Relaxed structures: LaRu2Ge2

Films of LaRu2Ge2 with (100) faces were cut to different thicknesses. Each has the bulk's composition, and bare surfaces. The in-plane lattice was held at the bulk's, and all atoms relaxed.

LaRu2Ge2 (I4/mmm), relaxed in r2SCAN:
{"group": "I4/mmm", "cell": {"a": 4.308, "c": 10.138}, "sites": [["Ge", "4e", 0, 0, 0.3626], ["La", "2a", 0, 0, 0], ["Ru", "4d", 0, 0.5, 0.25]]}

LaRu2Ge2 (I4/mmm), relaxed in r2SCAN+SOC:
{"group": "I4/mmm", "cell": {"a": 4.308, "c": 10.14}, "sites": [["Ge", "4e", 0, 0, 0.3627], ["La", "2a", 0, 0, 0], ["Ru", "4d", 0, 0.5, 0.25]]}

The (100) surface of LaRu2Ge2 (I4/mmm), 4.3 Å film, relaxed in r2SCAN:
10
Lattice="10.1396 0 0 0 4.3084 0 0 0 15.135" pbc="T T F"
Ge 1.32 2.154 6.159
Ge 8.82 2.154 6.159
Ru 2.412 0 6.853
Ru 7.727 0 6.853
La 5.07 2.154 6.927
La 0 0 8.208
Ru 2.657 2.154 8.282
Ru 7.482 2.154 8.282
Ge 3.75 0 8.976
Ge 6.39 0 8.976

The (100) surface of LaRu2Ge2 (I4/mmm), 4.3 Å film, relaxed in PBEsol:
10
Lattice="10.0523 0 0 0 4.2697 0 0 0 15.135" pbc="T T F"
Ge 1.31 2.135 6.136
Ge 8.742 2.135 6.136
Ru 2.408 0 6.856
Ru 7.644 0 6.856
La 5.026 2.135 6.942
La 0 0 8.193
Ru 2.618 2.135 8.279
Ru 7.434 2.135 8.279
Ge 3.716 0 8.999
Ge 6.336 0 8.999

The (100) surface of LaRu2Ge2 (I4/mmm), 4.3 Å film, relaxed in r2SCAN+SOC:
10
Lattice="10.1401 0 0 0 4.3077 0 0 0 15.135" pbc="T T F"
Ge 1.32 2.154 6.157
Ge 8.82 2.154 6.157
Ru 2.413 0 6.854
Ru 7.727 0 6.854
La 5.07 2.154 6.926
La 0 0 8.209
Ru 2.657 2.154 8.281
Ru 7.483 2.154 8.281
Ge 3.75 0 8.978
Ge 6.39 0 8.978

The (100) surface of LaRu2Ge2 (I4/mmm), 6.4 Å film, relaxed in r2SCAN:
15
Lattice="10.1396 0 0 0 4.3084 0 0 0 17.2699" pbc="T T F"
Ge 1.426 2.154 6.462
La 5.07 2.154 6.527
Ge 8.714 2.154 6.462
Ru 2.552 0 6.599
Ru 7.588 0 6.599
La 0 0 8.635
Ge 3.782 0 8.635
Ge 6.358 0 8.635
Ru 2.59 2.154 8.635
Ru 7.549 2.154 8.635
Ru 2.552 0 10.671
Ru 7.588 0 10.671
La 5.07 2.154 10.743
Ge 1.426 2.154 10.808
Ge 8.714 2.154 10.808

The (100) surface of LaRu2Ge2 (I4/mmm), 6.4 Å film, relaxed in PBEsol:
15
Lattice="10.0523 0 0 0 4.2697 0 0 0 17.2699" pbc="T T F"
Ge 1.388 2.135 6.461
Ge 8.665 2.135 6.461
Ru 2.537 0 6.608
Ru 7.515 0 6.608
La 5.026 2.135 6.552
La 0 0 8.635
Ge 3.762 0 8.635
Ge 6.291 0 8.635
Ru 2.552 2.135 8.635
Ru 7.5 2.135 8.635
Ru 2.537 0 10.662
Ru 7.515 0 10.662
La 5.026 2.135 10.718
Ge 1.388 2.135 10.809
Ge 8.665 2.135 10.809

The (100) surface of LaRu2Ge2 (I4/mmm), 6.4 Å film, relaxed in r2SCAN+SOC:
15
Lattice="10.1401 0 0 0 4.3077 0 0 0 17.2699" pbc="T T F"
Ge 1.425 2.154 6.461
La 5.07 2.154 6.528
Ge 8.715 2.154 6.461
Ru 2.55 0 6.6
Ru 7.59 0 6.6
La 0 0 8.635
Ge 3.783 0 8.635
Ge 6.357 0 8.635
Ru 2.588 2.154 8.635
Ru 7.552 2.154 8.635
Ru 2.55 0 10.67
Ru 7.59 0 10.67
La 5.07 2.154 10.742
Ge 1.425 2.154 10.809
Ge 8.715 2.154 10.809

The (100) surface of LaRu2Ge2 (I4/mmm), 8.5 Å film, relaxed in r2SCAN:
20
Lattice="10.1396 0 0 0 4.3084 0 0 0 19.4049" pbc="T T F"
Ge 1.615 2.154 6.409
Ge 8.525 2.154 6.409
La 5.07 2.154 6.475
Ru 2.727 0 6.606
Ru 7.412 0 6.606
La 0 0 8.378
Ru 2.624 2.154 8.636
Ru 7.515 2.154 8.636
Ge 3.78 0 8.766
Ge 6.36 0 8.766
Ge 1.29 2.154 10.639
Ge 8.85 2.154 10.639
Ru 2.445 0 10.768
Ru 7.694 0 10.768
La 5.07 2.154 11.027
Ru 2.343 2.154 12.799
Ru 7.797 2.154 12.799
La 0 0 12.93
Ge 3.455 0 12.995
Ge 6.685 0 12.995

The (100) surface of LaRu2Ge2 (I4/mmm), 8.5 Å film, relaxed in PBEsol:
20
Lattice="10.0523 0 0 0 4.2697 0 0 0 19.4049" pbc="T T F"
Ge 1.523 2.135 6.426
Ge 8.529 2.135 6.426
La 5.026 2.135 6.528
Ru 2.686 0 6.629
Ru 7.366 0 6.629
La 0 0 8.411
Ru 2.597 2.135 8.636
Ru 7.456 2.135 8.636
Ge 3.759 0 8.772
Ge 6.294 0 8.772
Ge 1.267 2.135 10.633
Ge 8.785 2.135 10.633
Ru 2.43 0 10.769
Ru 7.623 0 10.769
La 5.026 2.135 10.994
Ru 2.34 2.135 12.776
Ru 7.713 2.135 12.776
La 0 0 12.877
Ge 3.503 0 12.978
Ge 6.55 0 12.978

The (100) surface of LaRu2Ge2 (I4/mmm), 8.5 Å film, relaxed in r2SCAN+SOC:
20
Lattice="10.1401 0 0 0 4.3077 0 0 0 19.4049" pbc="T T F"
Ge 1.613 2.154 6.408
Ge 8.527 2.154 6.408
La 5.07 2.154 6.477
Ru 2.725 0 6.607
Ru 7.415 0 6.607
La 0 0 8.377
Ru 2.623 2.154 8.636
Ru 7.517 2.154 8.636
Ge 3.781 0 8.766
Ge 6.359 0 8.766
Ge 1.289 2.154 10.639
Ge 8.851 2.154 10.639
Ru 2.447 0 10.769
Ru 7.693 0 10.769
La 5.07 2.154 11.028
Ru 2.345 2.154 12.797
Ru 7.795 2.154 12.797
La 0 0 12.928
Ge 3.457 0 12.997
Ge 6.683 0 12.997
